Triclinic Cu4Hg2Ge2Te7S from first principles

This crystal was modelled from Cu2HgGeS4 (Pmn21) by replacing 87.5% of the S by Te in an ordered pattern.

Method
We optimised the atoms and lattice with plane-wave r2SCAN in VASP. We then ran the hybrid HSE06 (VASP) on the result. For comparison we relaxed it with PBEsol (Quantum ESPRESSO).

Computing times, on virtual CPUs of a shared AMD EPYC server
Method | k-points | One run
r2SCAN (VASP) | 3×4×4 | not given
r2SCAN (GPAW) | 3×4×4 | 27 min on 8 CPUs
PBEsol (Quantum ESPRESSO) | 3×4×4 | not given
HSE06 (VASP) | 2×2×2 | not given
One run is the wall time to compute the 16-atom cell from scratch, at fixed geometry with those k-points, plus any analysis of its bands, orbitals and charges, which differs between methods.

Spin-orbit coupling is left out of the properties listed below, though the crystal holds Hg and Te. The formation energy's elemental references include the S8 molecule.

Structure
The crystal is triclinic, P1 (No. 1), with a = 7.017 Å, b = 7.297 Å, c = 8.603 Å, α = 90.4°, β = 90.4°, γ = 90.1°. Its sites are Te (0.095, 0.681, 0.986), (0.606, 0.332, 0.509), (0.637, 0.292, 0.992), (0.136, 0.714, 0.502), (0.148, 0.158, 0.239), (0.646, 0.852, 0.269), (0.140, 0.142, 0.763); S (0.629, 0.836, 0.732); Cu (0.010, 0.832, 0.244), (0.512, 0.181, 0.251), (0.952, 0.836, 0.741), (0.512, 0.127, 0.744); Ge (0.010, 0.331, 0.999), (0.513, 0.684, 0.519); Hg (0.497, 0.654, 0.005), (0.007, 0.350, 0.505).

Properties
Property | r2SCAN | HSE06 | PBEsol
Band gap (eV) | 0.00 | 0.40 | 0.00
Formation energy (eV/atom) | −0.161 | n/a | −0.076
Volume per atom (Å³) | 27.53 | n/a | 26.93

It has no band gap in r2SCAN.

Stability
At 0 K, the machine-learned potential PET-OMAD-S+D3(BJ) finds no imaginary vibration in a supercell of 32 atoms. Its r2SCAN energy of mixing from Cu2HgGeS4 and Cu2HgGeTe4 in the Pmn21 structure is +13 meV/atom.